Relaxed structures: Na2PdS2

In Na2PdS2, every Na atom was replaced by K or Ag. Each began in the structure of Na2PdS2, and the atoms and the lattice relaxed within its symmetry.

Na2PdS2 (Cmc21), relaxed in HSEsol:
{"group": "Cmc2_1", "cell": {"a": 3.512, "b": 10.293, "c": 10.812}, "sites": [["Na", "4a", 0, 0.0695, 0.9979], ["Na", "4a", 0, 0.3279, 0.789], ["Pd", "4a", 0, 0.3665, 0.1248], ["S", "4a", 0, 0.0472, 0.7408], ["S", "4a", 0, 0.2183, 0.5067]]}

K2PdS2 (Cmc21), relaxed in r2SCAN+rVV10:
{"group": "Cmc2_1", "cell": {"a": 3.609, "b": 11.48, "c": 11.771}, "sites": [["K", "4a", 0, 0.0749, 0.9943], ["K", "4a", 0, 0.3268, 0.788], ["Pd", "4a", 0, 0.3712, 0.126], ["S", "4a", 0, 0.0499, 0.7327], ["S", "4a", 0, 0.2058, 0.5183]]}

K2PdS2 (Cmc21), relaxed in HSEsol:
{"group": "Cmc2_1", "cell": {"a": 3.584, "b": 11.466, "c": 11.762}, "sites": [["K", "4a", 0, 0.0769, 0.9935], ["K", "4a", 0, 0.3286, 0.7888], ["Pd", "4a", 0, 0.3717, 0.126], ["S", "4a", 0, 0.0511, 0.7312], ["S", "4a", 0, 0.2038, 0.5197]]}

Ag2PdS2 (Cmc21), unstable to distortion according to a learned potential, relaxed in PBEsol:
{"group": "Cmc2_1", "cell": {"a": 3.399, "b": 9.211, "c": 11.23}, "sites": [["Ag", "4a", 0, 0.0959, 0.0125], ["Ag", "4a", 0, 0.3649, 0.7502], ["Pd", "4a", 0, 0.3659, 0.1321], ["S", "4a", 0, 0.0941, 0.7739], ["S", "4a", 0, 0.1768, 0.4906]]}

Ag2PdS2 (Cmc21), unstable to distortion according to a learned potential, relaxed in r2SCAN+rVV10:
{"group": "Cmc2_1", "cell": {"a": 3.418, "b": 9.288, "c": 11.398}, "sites": [["Ag", "4a", 0, 0.0947, 0.0113], ["Ag", "4a", 0, 0.3673, 0.7564], ["Pd", "4a", 0, 0.365, 0.1305], ["S", "4a", 0, 0.0958, 0.7706], ["S", "4a", 0, 0.1787, 0.4906]]}

Ag2PdS2 (Cmc21), unstable to distortion according to a learned potential, relaxed in HSEsol:
{"group": "Cmc2_1", "cell": {"a": 3.394, "b": 9.082, "c": 11.875}, "sites": [["Ag", "4a", 0, 0.1004, 0.9959], ["Ag", "4a", 0, 0.368, 0.7578], ["Pd", "4a", 0, 0.3632, 0.1353], ["S", "4a", 0, 0.0951, 0.7676], ["S", "4a", 0, 0.1736, 0.5027]]}

Ag2PdS2 (Cmc21), unstable to distortion according to a learned potential, relaxed in HSE06 (doubtful: it relaxed to a cell whose proportions differ from the given one's by over 8%):
{"group": "Cmc2_1", "cell": {"a": 3.433, "b": 9.088, "c": 12.628}, "sites": [["Ag", "4a", 0, 0.1127, 0.9814], ["Ag", "4a", 0, 0.3759, 0.7633], ["Pd", "4a", 0, 0.3613, 0.1382], ["S", "4a", 0, 0.104, 0.7644], ["S", "4a", 0, 0.1608, 0.512]]}

Ag2PdS2 (Cmc21), held on the lattice of Na2PdS2, relaxed in r2SCAN:
{"group": "Cmc2_1", "cell": {"a": 3.552, "b": 10.327, "c": 10.865}, "sites": [["Ag", "4a", 0, 0.0673, 0.0062], ["Ag", "4a", 0, 0.3583, 0.7098], ["Pd", "4a", 0, 0.3681, 0.1485], ["S", "4a", 0, 0.0488, 0.7745], ["S", "4a", 0, 0.2064, 0.5203]]}

Ag2PdS2 (Cmc21), held on the lattice of Na2PdS2, relaxed in PBEsol:
{"group": "Cmc2_1", "cell": {"a": 3.538, "b": 10.316, "c": 10.81}, "sites": [["Ag", "4a", 0, 0.0543, 0.0046], ["Ag", "4a", 0, 0.3667, 0.6991], ["Pd", "4a", 0, 0.3637, 0.1535], ["S", "4a", 0, 0.0488, 0.7766], ["S", "4a", 0, 0.2083, 0.5256]]}

Ag2PdS2 (Cmc21), held on the lattice of Na2PdS2, relaxed in r2SCAN+rVV10:
{"group": "Cmc2_1", "cell": {"a": 3.542, "b": 10.257, "c": 10.775}, "sites": [["Ag", "4a", 0, 0.0717, 0.0091], ["Ag", "4a", 0, 0.3544, 0.7166], ["Pd", "4a", 0, 0.3686, 0.145], ["S", "4a", 0, 0.0509, 0.774], ["S", "4a", 0, 0.206, 0.5145]]}

Ag2PdS2 (Cmc21), held on the lattice of Na2PdS2, relaxed in HSEsol:
{"group": "Cmc2_1", "cell": {"a": 3.512, "b": 10.294, "c": 10.814}, "sites": [["Ag", "4a", 0, 0.0678, 0.0033], ["Ag", "4a", 0, 0.3596, 0.7078], ["Pd", "4a", 0, 0.3692, 0.1504], ["S", "4a", 0, 0.046, 0.7728], ["S", "4a", 0, 0.2065, 0.525]]}

Ag2PdS2 (Cmc21), held on the lattice of Na2PdS2, relaxed in HSE06:
{"group": "Cmc2_1", "cell": {"a": 3.542, "b": 10.376, "c": 10.934}, "sites": [["Ag", "4a", 0, 0.0709, 0.0016], ["Ag", "4a", 0, 0.3571, 0.7111], ["Pd", "4a", 0, 0.3707, 0.1498], ["S", "4a", 0, 0.0454, 0.7715], ["S", "4a", 0, 0.2051, 0.5254]]}
